Relaxed structures: SnSe

Shear strain was applied to SnSe between [100] and [010]. The strain is the decrease of the right angle between them, in hundredths of a radian. Only the atoms relaxed in the strained cells.

SnSe (Pnma), relaxed in LDA (SIESTA):
{"group": "Pnma", "cell": {"a": 11.472, "b": 4.165, "c": 4.342}, "sites": [["Se", "4c", 0.1427, 0.75, 0.5245], ["Sn", "4c", 0.117, 0.25, 0.0933]]}

SnSe (Pnma), +1.2% shear strain between [100] and [010], relaxed in r2SCAN+rVV10 (VASP):
{"group": "P2_1/c", "cell": {"a": 4.131, "b": 4.572, "c": 11.594, "beta": 90.69}, "sites": [["Se", "4e", 0.248, 0.0119, 0.6469], ["Sn", "4e", 0.2529, 0.1126, 0.8812]]}

SnSe (Pnma), +1.2% shear strain between [100] and [010], relaxed in rev-vdW-DF2 (VASP):
{"group": "P2_1/c", "cell": {"a": 4.208, "b": 4.439, "c": 11.715, "beta": 90.69}, "sites": [["Se", "4e", 0.2475, 0.0231, 0.6437], ["Sn", "4e", 0.2528, 0.0997, 0.8789]]}

SnSe (Pnma), +1.2% shear strain between [100] and [010], relaxed in LDA (SIESTA):
{"group": "P2_1/c", "cell": {"a": 4.165, "b": 4.344, "c": 11.474, "beta": 90.69}, "sites": [["Se", "4e", 0.2478, 0.0247, 0.6427], ["Sn", "4e", 0.2531, 0.0936, 0.8829]]}

SnSe (Pnma), +2.4% shear strain between [100] and [010], relaxed in r2SCAN+rVV10 (VASP):
{"group": "P2_1/c", "cell": {"a": 4.131, "b": 4.572, "c": 11.595, "beta": 91.38}, "sites": [["Se", "4e", 0.246, 0.0124, 0.6468], ["Sn", "4e", 0.2557, 0.1131, 0.8811]]}

SnSe (Pnma), +2.4% shear strain between [100] and [010], relaxed in rev-vdW-DF2 (VASP):
{"group": "P2_1/c", "cell": {"a": 4.209, "b": 4.439, "c": 11.715, "beta": 91.38}, "sites": [["Se", "4e", 0.245, 0.0234, 0.6436], ["Sn", "4e", 0.2556, 0.0998, 0.8788]]}

SnSe (Pnma), +2.4% shear strain between [100] and [010], relaxed in LDA (SIESTA):
{"group": "P2_1/c", "cell": {"a": 4.165, "b": 4.344, "c": 11.474, "beta": 91.38}, "sites": [["Se", "4e", 0.2454, 0.0248, 0.6426], ["Sn", "4e", 0.2557, 0.0932, 0.8827]]}

SnSe (Pnma), +3.6% shear strain between [100] and [010], relaxed in r2SCAN+rVV10 (VASP):
{"group": "P2_1/c", "cell": {"a": 4.131, "b": 4.572, "c": 11.596, "beta": 92.06}, "sites": [["Se", "4e", 0.2441, 0.0131, 0.6466], ["Sn", "4e", 0.2583, 0.1135, 0.8809]]}

SnSe (Pnma), +3.6% shear strain between [100] and [010], relaxed in rev-vdW-DF2 (VASP):
{"group": "P2_1/c", "cell": {"a": 4.209, "b": 4.439, "c": 11.716, "beta": 92.06}, "sites": [["Se", "4e", 0.2423, 0.0243, 0.6434], ["Sn", "4e", 0.2588, 0.1004, 0.8787]]}

SnSe (Pnma), +3.6% shear strain between [100] and [010], relaxed in LDA (SIESTA):
{"group": "P2_1/c", "cell": {"a": 4.166, "b": 4.344, "c": 11.475, "beta": 92.06}, "sites": [["Se", "4e", 0.243, 0.0254, 0.6424], ["Sn", "4e", 0.2584, 0.0934, 0.8825]]}
